Relaxed structures: Pt8In

Films of Pt8In with (100) faces were cut to different thicknesses. Each has the bulk's composition, and bare surfaces. Indices refer to the conventional cell of the ordered crystal (I4/mmm). On the cubic axes of the simpler crystal in which In and Pt aren't told apart, (100) is of the type {110}. The in-plane lattice was held at the bulk's, and all atoms relaxed.

The (100) surface of Pt8In (I4/mmm), 4.2 Å film, relaxed in r2SCAN:
9
Lattice="3.9696 0 0 0 8.4281 0 0 0 15.8063" pbc="T T F"
Pt 0 0 6.587
Pt 0 2.8 6.58
Pt 0 5.629 6.58
Pt 1.985 1.341 7.903
In 1.985 4.214 7.903
Pt 1.985 7.087 7.903
Pt 0 0 9.22
Pt 0 2.8 9.226
Pt 0 5.629 9.226

The (100) surface of Pt8In (I4/mmm), 4.2 Å film, relaxed in PBEsol:
9
Lattice="3.9494 0 0 0 8.3808 0 0 0 15.8063" pbc="T T F"
Pt 0 0 6.594
Pt 0 2.773 6.583
Pt 0 5.608 6.583
Pt 1.975 1.338 7.903
In 1.975 4.19 7.903
Pt 1.975 7.043 7.903
Pt 0 0 9.213
Pt 0 2.773 9.223
Pt 0 5.608 9.223

The (100) surface of Pt8In (I4/mmm), 8.4 Å film, relaxed in r2SCAN:
18
Lattice="3.9696 0 0 0 8.4281 0 0 0 19.9967" pbc="T T F"
Pt 0 2.703 6.54
Pt 0 5.725 6.54
Pt 0 0 6.708
In 1.985 4.214 7.561
Pt 1.985 1.361 7.984
Pt 1.985 7.067 7.984
Pt 0 2.807 9.228
Pt 0 5.621 9.228
Pt 0 0 9.506
Pt 1.985 4.214 10.491
Pt 1.985 1.407 10.769
Pt 1.985 7.021 10.769
Pt 0 2.853 12.012
Pt 0 5.575 12.012
In 0 0 12.436
Pt 1.985 4.214 13.289
Pt 1.985 1.511 13.457
Pt 1.985 6.917 13.457

The (100) surface of Pt8In (I4/mmm), 8.4 Å film, relaxed in PBEsol:
18
Lattice="3.9494 0 0 0 8.3808 0 0 0 19.9967" pbc="T T F"
Pt 0 2.686 6.566
Pt 0 5.694 6.566
Pt 0 0 6.719
In 1.975 4.19 7.603
Pt 1.975 1.356 7.976
Pt 1.975 7.025 7.976
Pt 0 2.786 9.252
Pt 0 5.595 9.252
Pt 0 0 9.485
Pt 1.975 4.19 10.512
Pt 1.975 1.404 10.745
Pt 1.975 6.977 10.745
Pt 0 2.835 12.021
Pt 0 5.546 12.021
In 0 0 12.394
Pt 1.975 4.19 13.278
Pt 1.975 1.504 13.431
Pt 1.975 6.877 13.431

The (100) surface of Pt8In (I4/mmm), 12.6 Å film, relaxed in r2SCAN:
27
Lattice="3.9696 0 0 0 8.4281 0 0 0 24.187" pbc="T T F"
Pt 0 0 6.622
Pt 0 2.757 6.573
Pt 0 5.671 6.573
In 1.985 4.214 7.698
Pt 1.985 1.376 7.892
Pt 1.985 7.053 7.892
Pt 0 0 9.342
Pt 0 2.814 9.3
Pt 0 5.614 9.3
Pt 1.985 1.417 10.707
Pt 1.985 4.214 10.651
Pt 1.985 7.011 10.707
In 0 0 12.093
Pt 0 2.831 12.093
Pt 0 5.597 12.093
Pt 1.985 1.417 13.48
Pt 1.985 4.214 13.536
Pt 1.985 7.011 13.48
Pt 0 0 14.845
Pt 0 2.814 14.887
Pt 0 5.614 14.887
Pt 1.985 1.376 16.295
Pt 1.985 7.053 16.295
In 1.985 4.214 16.489
Pt 0 0 17.565
Pt 0 2.757 17.614
Pt 0 5.671 17.614

The (100) surface of Pt8In (I4/mmm), 12.6 Å film, relaxed in PBEsol:
27
Lattice="3.9494 0 0 0 8.3808 0 0 0 24.187" pbc="T T F"
Pt 0 0 6.65
Pt 0 2.734 6.606
Pt 0 5.647 6.606
In 1.975 4.19 7.73
Pt 1.975 1.366 7.913
Pt 1.975 7.015 7.913
Pt 0 2.794 9.322
Pt 0 5.587 9.322
Pt 0 0 9.352
Pt 1.975 1.412 10.71
Pt 1.975 4.19 10.665
Pt 1.975 6.969 10.71
In 0 0 12.093
Pt 0 2.816 12.093
Pt 0 5.565 12.093
Pt 1.975 1.412 13.477
Pt 1.975 4.19 13.522
Pt 1.975 6.969 13.477
Pt 0 0 14.835
Pt 0 2.794 14.865
Pt 0 5.587 14.865
Pt 1.975 1.366 16.274
Pt 1.975 7.015 16.274
In 1.975 4.19 16.457
Pt 0 0 17.537
Pt 0 2.734 17.581
Pt 0 5.647 17.581

The (100) surface of Pt8In (I4/mmm), 16.8 Å film, relaxed in r2SCAN:
36
Lattice="3.9696 0 0 0 8.4281 0 0 0 28.3773" pbc="T T F"
Pt 0 0 6.639
Pt 0 2.745 6.553
Pt 0 5.683 6.553
In 1.985 4.214 7.643
Pt 1.985 1.372 7.907
Pt 1.985 7.057 7.907
Pt 0 2.807 9.268
Pt 0 5.621 9.268
Pt 0 0 9.376
Pt 1.985 4.214 10.582
Pt 1.985 1.411 10.733
Pt 1.985 7.017 10.733
Pt 0 2.82 12.044
Pt 0 5.608 12.044
In 0 0 12.152
Pt 1.985 4.214 13.416
Pt 1.985 1.403 13.534
Pt 1.985 7.025 13.534
Pt 0 2.811 14.843
Pt 0 5.617 14.843
Pt 0 0 14.962
In 1.985 4.214 16.225
Pt 1.985 1.394 16.334
Pt 1.985 7.034 16.334
Pt 0 2.803 17.644
Pt 0 5.625 17.644
Pt 0 0 17.795
Pt 1.985 4.214 19.002
Pt 1.985 1.407 19.11
Pt 1.985 7.021 19.11
Pt 0 2.842 20.471
Pt 0 5.586 20.471
In 0 0 20.734
Pt 1.985 4.214 21.739
Pt 1.985 1.469 21.824
Pt 1.985 6.959 21.824

The (100) surface of Pt8In (I4/mmm), 16.8 Å film, relaxed in PBEsol:
36
Lattice="3.9494 0 0 0 8.3808 0 0 0 28.3773" pbc="T T F"
Pt 0 2.723 6.599
Pt 0 5.658 6.599
Pt 0 0 6.674
In 1.975 4.19 7.695
Pt 1.975 1.364 7.934
Pt 1.975 7.017 7.934
Pt 0 2.79 9.306
Pt 0 5.591 9.306
Pt 0 0 9.389
Pt 1.975 4.19 10.619
Pt 1.975 1.407 10.74
Pt 1.975 6.973 10.74
Pt 0 2.805 12.065
Pt 0 5.575 12.065
In 0 0 12.152
Pt 1.975 4.19 13.431
Pt 1.975 1.399 13.532
Pt 1.975 6.981 13.532
Pt 0 2.791 14.845
Pt 0 5.59 14.845
Pt 0 0 14.946
In 1.975 4.19 16.225
Pt 1.975 1.385 16.313
Pt 1.975 6.996 16.313
Pt 0 2.783 17.638
Pt 0 5.598 17.638
Pt 0 0 17.758
Pt 1.975 4.19 18.989
Pt 1.975 1.4 19.071
Pt 1.975 6.98 19.071
Pt 0 2.827 20.443
Pt 0 5.554 20.443
In 0 0 20.682
Pt 1.975 4.19 21.703
Pt 1.975 1.468 21.778
Pt 1.975 6.913 21.778
